Computed properties of Ca4AsNbS8 (C2/m)

Ca4AsNbS8 was modelled from Ba4SbNbS8 (C2/m; itself made from Ba2HfS4 by substitution) by replacing Ba by Ca, then replacing Sb by As.

How was it computed?
The DFT code relaxed the cell in PBE, with the DFT code's soft PAW datasets, plane waves to 420 eV, Gaussian smearing of 0.1 eV. A copy was also relaxed with the machine-learned potential PET-MAD-S 1.6.

Computing times, on virtual CPUs of a shared Intel Xeon (Granite Rapids) server
Method | k-points | One run
PBE | 6×6×3 | 82 s on 1 CPU
HSE06 | 4×4×2 | 5.4 min on 4 CPUs
PET-MAD-S 1.6 | n/a | under 1 s on 1 CPU
One run is the wall time to compute the 14-atom cell from scratch, at fixed geometry with those k-points, plus any analysis of its bands, orbitals and charges, which differs between methods.

An atom moved by 0.9 Å as the cell relaxed, so its bonds may not be those that it was built with. A machine-learned potential finds that this structure, once disturbed, distorts and gains at least 72 meV per atom. The formation energy's elemental references include the S8 molecule.

Where are the atoms?
The crystal is monoclinic (C2/m). Its primitive cell in POSCAR format:
Ca4AsNbS8
1.0
-2.4121 -2.3732 7.1867
2.4121 -2.3732 7.1867
0 9.5104 0.0462
S Nb As Ca
8 1 1 4
Direct
0.0596 0.0596 0.2751
0.5 0.5 0
0.8228 0.8228 0.3633
0.1606 0.1606 0.0008
0.9404 0.9404 0.7249
0.5 0.5 0.5
0.8394 0.8394 0.9992
0.1772 0.1772 0.6367
0 0 0
0 0 0.5
0.3497 0.3497 0.172
0.6474 0.6474 0.3849
0.3526 0.3526 0.6151
0.6503 0.6503 0.828

What is known of its stability?
At 0 K, PBE finds it unstable, with imaginary vibration at the zone centre (down to 216i cm⁻¹).

What does the calculation predict?
Method | Formation energy (eV/atom) | Volume per atom (Å³) | Bulk modulus (GPa) | Shear modulus (GPa)
PBE | −1.277 | 23.59 | 52 | 24
PET-MAD-S 1.6 | −1.498 | 23.40 | 57 | 26

It has no band gap in PBE.